Relaxed structures: InAl2N3

Hydrostatic pressure was applied to InAl2N3. The atoms and the lattice relaxed at each pressure.

InAl2N3 (P-3m1), relaxed in WC (Quantum ESPRESSO):
{"group": "P-3m1", "cell": {"a": 3.008, "c": 7.463}, "sites": [["Al", "2d", "1/3", "2/3", 0.8441], ["In", "1b", 0, 0, 0.5], ["N", "1a", 0, 0, 0], ["N", "2d", "1/3", "2/3", 0.3045]]}

InAl2N3 (P-3m1), at 1.5 GPa, relaxed in r2SCAN (VASP):
{"group": "P-3m1", "cell": {"a": 2.995, "c": 7.439}, "sites": [["Al", "2d", "1/3", "2/3", 0.8447], ["In", "1b", 0, 0, 0.5], ["N", "1a", 0, 0, 0], ["N", "2d", "1/3", "2/3", 0.3036]]}

InAl2N3 (P-3m1), at 1.5 GPa, relaxed in PBEsol (VASP):
{"group": "P-3m1", "cell": {"a": 2.997, "c": 7.439}, "sites": [["Al", "2d", "1/3", "2/3", 0.8444], ["In", "1b", 0, 0, 0.5], ["N", "1a", 0, 0, 0], ["N", "2d", "1/3", "2/3", 0.3038]]}

InAl2N3 (P-3m1), at 1.5 GPa, relaxed in WC (Quantum ESPRESSO):
{"group": "P-3m1", "cell": {"a": 3.001, "c": 7.447}, "sites": [["Al", "2d", "1/3", "2/3", 0.8442], ["In", "1b", 0, 0, 0.5], ["N", "1a", 0, 0, 0], ["N", "2d", "1/3", "2/3", 0.3044]]}

InAl2N3 (P-3m1), at 3 GPa, relaxed in r2SCAN (VASP):
{"group": "P-3m1", "cell": {"a": 2.989, "c": 7.425}, "sites": [["Al", "2d", "1/3", "2/3", 0.8447], ["In", "1b", 0, 0, 0.5], ["N", "1a", 0, 0, 0], ["N", "2d", "1/3", "2/3", 0.3036]]}

InAl2N3 (P-3m1), at 3 GPa, relaxed in PBEsol (VASP):
{"group": "P-3m1", "cell": {"a": 2.99, "c": 7.424}, "sites": [["Al", "2d", "1/3", "2/3", 0.8444], ["In", "1b", 0, 0, 0.5], ["N", "1a", 0, 0, 0], ["N", "2d", "1/3", "2/3", 0.3037]]}

InAl2N3 (P-3m1), at 3 GPa, relaxed in WC (Quantum ESPRESSO):
{"group": "P-3m1", "cell": {"a": 2.995, "c": 7.432}, "sites": [["Al", "2d", "1/3", "2/3", 0.8442], ["In", "1b", 0, 0, 0.5], ["N", "1a", 0, 0, 0], ["N", "2d", "1/3", "2/3", 0.3044]]}

InAl2N3 (P-3m1), at 6 GPa, relaxed in r2SCAN (VASP):
{"group": "P-3m1", "cell": {"a": 2.977, "c": 7.398}, "sites": [["Al", "2d", "1/3", "2/3", 0.8448], ["In", "1b", 0, 0, 0.5], ["N", "1a", 0, 0, 0], ["N", "2d", "1/3", "2/3", 0.3034]]}

InAl2N3 (P-3m1), at 6 GPa, relaxed in PBEsol (VASP):
{"group": "P-3m1", "cell": {"a": 2.978, "c": 7.395}, "sites": [["Al", "2d", "1/3", "2/3", 0.8445], ["In", "1b", 0, 0, 0.5], ["N", "1a", 0, 0, 0], ["N", "2d", "1/3", "2/3", 0.3036]]}

InAl2N3 (P-3m1), at 6 GPa, relaxed in WC (Quantum ESPRESSO):
{"group": "P-3m1", "cell": {"a": 2.982, "c": 7.403}, "sites": [["Al", "2d", "1/3", "2/3", 0.8443], ["In", "1b", 0, 0, 0.5], ["N", "1a", 0, 0, 0], ["N", "2d", "1/3", "2/3", 0.3042]]}
